Computed properties of Ag2W3Mo3O16 (C2)

Ag2W3Mo3O16 was modelled from Ag2Te3Mo3O16 (C2) by replacing Te by W.

r2SCAN: meta-GGA DFT (our DFT code), gave the structure
SevenNet-l3i5: machine-learned potential, relaxed for itself

Computing times, on virtual CPUs of a shared AMD EPYC server
Method | k-points | One run
r2SCAN (our DFT code) | 5×5×6 | 4.1 min on 2 CPUs
r2SCAN (VASP) | 5×5×6 | not given
r2SCAN (our DFT code, second run) | 5×5×6 | 2.2 min on 6 CPUs
HSE06 (our DFT code) | 3×3×3 | 2.2 min on 2 CPUs
SevenNet-l3i5 | n/a | under 1 s on 1 CPU
One run is the wall time to compute the 24-atom cell from scratch, at fixed geometry with those k-points, plus any analysis of its bands, orbitals and charges, which differs between methods.

The density of states is a broadened average over interpolated bands, and can be 20% or more from the value at the Fermi level itself.

data_Ag2W3Mo3O16
_symmetry_space_group_name_H-M 'C2'
_symmetry_Int_Tables_number 5
_cell_length_a 9.546
_cell_length_b 11.591
_cell_length_c 6.931
_cell_angle_alpha 90
_cell_angle_beta 133.07
_cell_angle_gamma 90
loop_
_atom_site_label
_atom_site_fract_x
_atom_site_fract_y
_atom_site_fract_z
O1 0.4253 0.1806 0.1455
O2 0.0711 0.4297 0.8916
O3 0.0108 0.2013 0.7897
O4 0.4432 0.4107 0.194
O5 0.3073 0.3066 0.3451
O6 0.2859 0.0773 0.3689
O7 0.2032 0.052 0.6593
O8 0.2362 0.2915 0.7242
Mo1 0 0.5607 0
Mo2 0.2904 0.1832 0.5515
Ag1 0 0.0236 0
Ag2 0 0.4443 0.5
W1 0 0.9449 0.5
W2 0.2868 0.7951 0.0253

Property | r2SCAN | SevenNet-l3i5
Formation energy (eV/atom) | −1.855 | n/a
Volume per atom (Å³) | 11.67 | 12.67
Bulk modulus (GPa) | n/a | 136
Density of states within 0.4 eV of E_F (states/eV per atom) | 0.18 | n/a

It has no band gap in r2SCAN, and the states at the Fermi level are mainly Mo d and W d.

At 0 K, SevenNet-l3i5 finds no imaginary vibration at the zone centre.